Relaxed structures: Y3Sc4N7

The Sc and Y atoms of Y3Sc4N7 were arranged in different patterns on the sites that they share. All patterns used one cell of 14 atoms with 7 of these sites, and the atoms and the lattice relaxed.

Y3Sc4N7 (R-3m), R-3m order with 43% unlike pairs, relaxed in PBE (VASP):
{"group": "R-3m", "cell": {"a": 3.317, "c": 56.822}, "sites": [["N", "3a", 0, 0, 0], ["N", "6c", 0, 0, 0.1413], ["N", "6c", 0, 0, 0.2881], ["N", "6c", 0, 0, 0.4293], ["Sc", "6c", 0, 0, 0.2147], ["Sc", "6c", 0, 0, 0.3559], ["Y", "3b", 0, 0, 0.5], ["Y", "6c", 0, 0, 0.0706]]}

Y3Sc4N7 (R-3m), R-3m order with 29% unlike pairs, relaxed in PBE (VASP):
{"group": "R-3m", "cell": {"a": 3.317, "c": 56.821}, "sites": [["N", "3a", 0, 0, 0], ["N", "6c", 0, 0, 0.1413], ["N", "6c", 0, 0, 0.2825], ["N", "6c", 0, 0, 0.4294], ["Sc", "6c", 0, 0, 0.0735], ["Sc", "6c", 0, 0, 0.2147], ["Y", "3b", 0, 0, 0.5], ["Y", "6c", 0, 0, 0.3588]]}

Y3Sc4N7 (R-3m), R-3m order with 14% unlike pairs, relaxed in PBE (VASP):
{"group": "R-3m", "cell": {"a": 3.317, "c": 56.822}, "sites": [["N", "3a", 0, 0, 0], ["N", "6c", 0, 0, 0.1412], ["N", "6c", 0, 0, 0.2881], ["N", "6c", 0, 0, 0.4238], ["Sc", "6c", 0, 0, 0.0677], ["Sc", "6c", 0, 0, 0.3559], ["Y", "3b", 0, 0, 0.5], ["Y", "6c", 0, 0, 0.2176]]}
